Relaxed structures: ZnSnAs2

In ZnSnAs2, one Sn atom in 8 was replaced by Zr, Hf or Re. All runs used one cell of 32 atoms, in which the atoms and the lattice relaxed.

Zr substituting for Sn in ZnSnAs2 (I-42d), 1 in 8, relaxed in r2SCAN:
{"group": "I-4", "cell": {"a": 8.303, "c": 23.514}, "sites": [["As", "8g", 0.0087, 0.2409, 0.8128], ["As", "8g", 0.0115, 0.7369, 0.0617], ["As", "8g", 0.012, 0.7394, 0.563], ["As", "8g", 0.0126, 0.2381, 0.3122], ["Sn", "2a", 0, 0, 0], ["Sn", "2b", 0, 0, 0.5], ["Sn", "2c", 0, 0.5, 0.25], ["Sn", "8g", 0.2481, 0.7489, 0.3753], ["Zn", "4e", 0, 0, 0.2489], ["Zn", "4f", 0, 0.5, 0.5013], ["Zn", "8g", 0.2472, 0.7505, 0.125], ["Zr", "2d", 0, 0.5, 0.75]]}

Zr substituting for Sn in ZnSnAs2 (I-42d), 1 in 8, relaxed in PBEsol:
{"group": "I-4", "cell": {"a": 8.269, "c": 23.408}, "sites": [["As", "8g", 0.0098, 0.2408, 0.8125], ["As", "8g", 0.0126, 0.7357, 0.0618], ["As", "8g", 0.0135, 0.7382, 0.563], ["As", "8g", 0.0142, 0.2367, 0.3121], ["Sn", "2a", 0, 0, 0], ["Sn", "2b", 0, 0, 0.5], ["Sn", "2c", 0, 0.5, 0.25], ["Sn", "8g", 0.2479, 0.7492, 0.3751], ["Zn", "4e", 0, 0, 0.2487], ["Zn", "4f", 0, 0.5, 0.5014], ["Zn", "8g", 0.2469, 0.7509, 0.1251], ["Zr", "2d", 0, 0.5, 0.75]]}

Hf substituting for Sn in ZnSnAs2 (I-42d), 1 in 8, relaxed in r2SCAN:
{"group": "I-4", "cell": {"a": 8.3, "c": 23.485}, "sites": [["As", "8g", 0.0085, 0.2426, 0.8121], ["As", "8g", 0.0115, 0.7375, 0.0621], ["As", "8g", 0.0122, 0.739, 0.5628], ["As", "8g", 0.0126, 0.238, 0.3122], ["Hf", "2d", 0, 0.5, 0.75], ["Sn", "2a", 0, 0, 0], ["Sn", "2b", 0, 0, 0.5], ["Sn", "2c", 0, 0.5, 0.25], ["Sn", "8g", 0.2484, 0.7495, 0.3751], ["Zn", "4e", 0, 0, 0.2489], ["Zn", "4f", 0, 0.5, 0.5009], ["Zn", "8g", 0.2476, 0.7511, 0.1252]]}

Hf substituting for Sn in ZnSnAs2 (I-42d), 1 in 8, relaxed in PBEsol:
{"group": "I-4", "cell": {"a": 8.267, "c": 23.383}, "sites": [["As", "8g", 0.0095, 0.2423, 0.8119], ["As", "8g", 0.0126, 0.7362, 0.0621], ["As", "8g", 0.0137, 0.7378, 0.5629], ["As", "8g", 0.0142, 0.2366, 0.3121], ["Hf", "2d", 0, 0.5, 0.75], ["Sn", "2a", 0, 0, 0], ["Sn", "2b", 0, 0, 0.5], ["Sn", "2c", 0, 0.5, 0.25], ["Sn", "8g", 0.248, 0.7498, 0.375], ["Zn", "4e", 0, 0, 0.2487], ["Zn", "4f", 0, 0.5, 0.5009], ["Zn", "8g", 0.2473, 0.7515, 0.1253]]}

Re substituting for Sn in ZnSnAs2 (I-42d), 1 in 8, spin-polarized, relaxed in r2SCAN:
{"group": "I-4", "cell": {"a": 8.268, "c": 23.333}, "sites": [["As", "8g", 0.0111, 0.7367, 0.562], ["As", "8g", 0.0118, 0.2382, 0.3126], ["As", "8g", 0.0127, 0.2583, 0.8067], ["As", "8g", 0.0134, 0.7408, 0.0641], ["Re", "2d", 0, 0.5, 0.75], ["Sn", "2a", 0, 0, 0], ["Sn", "2b", 0, 0, 0.5], ["Sn", "2c", 0, 0.5, 0.25], ["Sn", "8g", 0.2461, 0.749, 0.8737], ["Zn", "4e", 0, 0, 0.2504], ["Zn", "4f", 0, 0.5, 0.0018], ["Zn", "8g", 0.2467, 0.7473, 0.626]]}

Re substituting for Sn in ZnSnAs2 (I-42d), 1 in 8, spin-polarized, relaxed in PBEsol:
{"group": "I-4", "cell": {"a": 8.232, "c": 23.258}, "sites": [["As", "8g", 0.0122, 0.7352, 0.562], ["As", "8g", 0.0127, 0.2365, 0.3125], ["As", "8g", 0.0143, 0.7395, 0.0642], ["As", "8g", 0.0155, 0.2589, 0.8062], ["Re", "2d", 0, 0.5, 0.75], ["Sn", "2a", 0, 0, 0], ["Sn", "2b", 0, 0, 0.5], ["Sn", "2c", 0, 0.5, 0.25], ["Sn", "8g", 0.2451, 0.7487, 0.8734], ["Zn", "4e", 0, 0, 0.2496], ["Zn", "4f", 0, 0.5, 0.0019], ["Zn", "8g", 0.2468, 0.7476, 0.6258]]}
